Relaxed structures: SnGe7Si2

Biaxial strain was applied to SnGe7Si2 in the (0001) plane. Positive strain is tensile. The atoms and the rest of the lattice relaxed, so that the only stress is the imposed one.

SnGe7Si2 (R3m), -2% biaxial strain in the (0001) plane, relaxed in PBE (VASP):
{"group": "R3m", "cell": {"a": 4.008, "c": 50.724}, "sites": [["Ge", "3a", 0, 0, 0.0003], ["Ge", "3a", 0, 0, 0.2017], ["Ge", "3a", 0, 0, 0.2508], ["Ge", "3a", 0, 0, 0.601], ["Ge", "3a", 0, 0, 0.65], ["Ge", "3a", 0, 0, 0.8029], ["Ge", "3a", 0, 0, 0.8516], ["Si", "3a", 0, 0, 0.0482], ["Si", "3a", 0, 0, 0.3959], ["Sn", "3a", 0, 0, 0.4476]]}

SnGe7Si2 (R3m), -1% biaxial strain in the (0001) plane, relaxed in PBE (VASP):
{"group": "R3m", "cell": {"a": 4.049, "c": 50.475}, "sites": [["Ge", "3a", 0, 0, 0.1483], ["Ge", "3a", 0, 0, 0.1974], ["Ge", "3a", 0, 0, 0.3498], ["Ge", "3a", 0, 0, 0.3992], ["Ge", "3a", 0, 0, 0.749], ["Ge", "3a", 0, 0, 0.7984], ["Ge", "3a", 0, 0, 0.9999], ["Si", "3a", 0, 0, 0.6042], ["Si", "3a", 0, 0, 0.9517], ["Sn", "3a", 0, 0, 0.5521]]}

SnGe7Si2 (R3m), +1% biaxial strain in the (0001) plane, relaxed in PBE (VASP):
{"group": "R3m", "cell": {"a": 4.13, "c": 50.041}, "sites": [["Ge", "3a", 0, 0, 0.2013], ["Ge", "3a", 0, 0, 0.2512], ["Ge", "3a", 0, 0, 0.6006], ["Ge", "3a", 0, 0, 0.6504], ["Ge", "3a", 0, 0, 0.8023], ["Ge", "3a", 0, 0, 0.8518], ["Ge", "3a", 0, 0, 0.9999], ["Si", "3a", 0, 0, 0.0485], ["Si", "3a", 0, 0, 0.3957], ["Sn", "3a", 0, 0, 0.4483]]}

SnGe7Si2 (R3m), +2% biaxial strain in the (0001) plane, relaxed in PBE (VASP):
{"group": "R3m", "cell": {"a": 4.171, "c": 49.862}, "sites": [["Ge", "3a", 0, 0, 0.2011], ["Ge", "3a", 0, 0, 0.2513], ["Ge", "3a", 0, 0, 0.6005], ["Ge", "3a", 0, 0, 0.6505], ["Ge", "3a", 0, 0, 0.8021], ["Ge", "3a", 0, 0, 0.8519], ["Ge", "3a", 0, 0, 0.9998], ["Si", "3a", 0, 0, 0.0486], ["Si", "3a", 0, 0, 0.3957], ["Sn", "3a", 0, 0, 0.4485]]}

SnGe7Si2 (R3m), +2% biaxial strain in the (0001) plane, other dimensions held, relaxed in PBE (VASP):
{"group": "R3m", "cell": {"a": 4.171, "c": 50.247}, "sites": [["Ge", "3a", 0, 0, 0.2012], ["Ge", "3a", 0, 0, 0.2512], ["Ge", "3a", 0, 0, 0.6006], ["Ge", "3a", 0, 0, 0.6505], ["Ge", "3a", 0, 0, 0.8022], ["Ge", "3a", 0, 0, 0.8518], ["Ge", "3a", 0, 0, 0.9999], ["Si", "3a", 0, 0, 0.0486], ["Si", "3a", 0, 0, 0.3957], ["Sn", "3a", 0, 0, 0.4484]]}
